Relaxed structures: Mg2Cd2SeTe3

In Mg2Cd2SeTe3, every Mg atom was replaced by Be or Hg. Each began in the structure of Mg2Cd2SeTe3, and the atoms and the lattice relaxed within its symmetry.

Mg2Cd2SeTe3 (Fmm2), relaxed in optPBE-vdW (VASP):
{"group": "Fmm2", "cell": {"a": 9.153, "b": 9.155, "c": 12.844}, "sites": [["Cd", "8c", 0, 0.2409, 0.2542], ["Mg", "8d", 0.2355, 0, 0.4945], ["Se", "4a", 0, 0, 0.38], ["Te", "4a", 0, 0, 0.8809], ["Te", "8b", 0.25, 0.25, 0.1207]]}

Be2Cd2SeTe3 (Fmm2), relaxed in optPBE-vdW (VASP):
{"group": "Fmm2", "cell": {"a": 8.375, "b": 8.451, "c": 12.527}, "sites": [["Be", "8d", 0.2346, 0, 0.4959], ["Cd", "8c", 0, 0.2383, 0.2546], ["Se", "4a", 0, 0, 0.3989], ["Te", "4a", 0, 0, 0.8945], ["Te", "8b", 0.25, 0.25, 0.1028]]}

Hg2Cd2SeTe3 (Fmm2), relaxed in optPBE-vdW (VASP):
{"group": "Fmm2", "cell": {"a": 9.295, "b": 9.295, "c": 13.112}, "sites": [["Cd", "8c", 0, 0.2371, 0.2543], ["Hg", "8d", 0.2433, 0, 0.4963], ["Se", "4a", 0, 0, 0.3745], ["Te", "4a", 0, 0, 0.8718], ["Te", "8b", 0.25, 0.25, 0.1262]]}
